Crystal record: Co3Pd4Ni (P-6m2)

The starting structure is that of Co (P6_3/mmc), with 1/2 of the Co replaced by Pd and 1/8 of the Co replaced by Ni in one ordered arrangement.

Method
PBEsol: plane-wave DFT (our DFT code), gave the structure
MACE-MPA-0: machine-learned potential, relaxed for itself

Computing times, on virtual CPUs of a shared AMD EPYC server
Method | k-points | One run
PBEsol (our DFT code) | 16×16×2 | 57 s on 2 CPUs
r2SCAN (our DFT code) | 16×16×2 | 98 s on 2 CPUs
OFR2 (VASP) | 16×16×2 | not given
HSE06 (our DFT code) | 15×15×2 | 2.2 min on 16 CPUs
HSEsol (our DFT code) | 15×15×2 | 2.4 min on 16 CPUs
MACE-MPA-0 | n/a | under 1 s on 1 CPU
PBEsol+DMFT (w2dynamics) | 14×14×2 | not given
One run is the wall time to compute the 8-atom cell from scratch, at fixed geometry with those k-points, plus any analysis of its bands, orbitals and charges, which differs between methods. DMFT's k-points and times are for primitive cells, which can have fewer atoms, and one run covers its bands and all the iterations of its loop.

The density of states is a broadened average over interpolated bands, and can be 20% or more from the value at the Fermi level itself. Bulk Co3Pd4Ni was computed with parallel spins. At its relaxed geometry under PBEsol, the lower of two antiparallel starts ends within 15 meV per magnetic atom, so the true order is left open. The k-mesh alone can make changes of about 3% in the density of states, so its trend here is hardly resolved.

Structure
The crystal is hexagonal (P-6m2). Its primitive cell in POSCAR format:
Co3Pd4Ni
1.0
2.6474 0 0
-1.3237 2.2927 0
0 0 16.8143
Co Ni Pd
3 1 4
Direct
0.3333 0.6667 0.8878
0.3333 0.6667 0.1122
0.6667 0.3333 0.5
0.6667 0.3333 0
0.6667 0.3333 0.2361
0.3333 0.6667 0.3768
0.3333 0.6667 0.6232
0.6667 0.3333 0.7639

Properties
Property | PBEsol | MACE-MPA-0
Formation energy (eV/atom) | 0.082 | 0.083
Bulk modulus (GPa) | 211 | 172
Density of states within 0.4 eV of E_F (states/eV per atom) | 1.15 | n/a
Shear modulus (GPa) | 76 | 65

LDA in the program Quantum ESPRESSO disagrees on the density of states within 0.4 eV of E_F, giving 1.99 states/eV per atom. The hybrid HSEsol in our DFT code disagrees on the density of states within 0.4 eV of E_F, giving 0.41 states/eV per atom. Local-orbital PBEsol in the program CP2K has no result, as it didn't converge within the allowed steps.

Stability
At 0 K, PBEsol finds no imaginary vibration at the zone centre, though r2SCAN in our DFT code finds it unstable, with imaginary vibration at the zone centre (down to 50i cm⁻¹). In PBEsol it is unstable against its elements.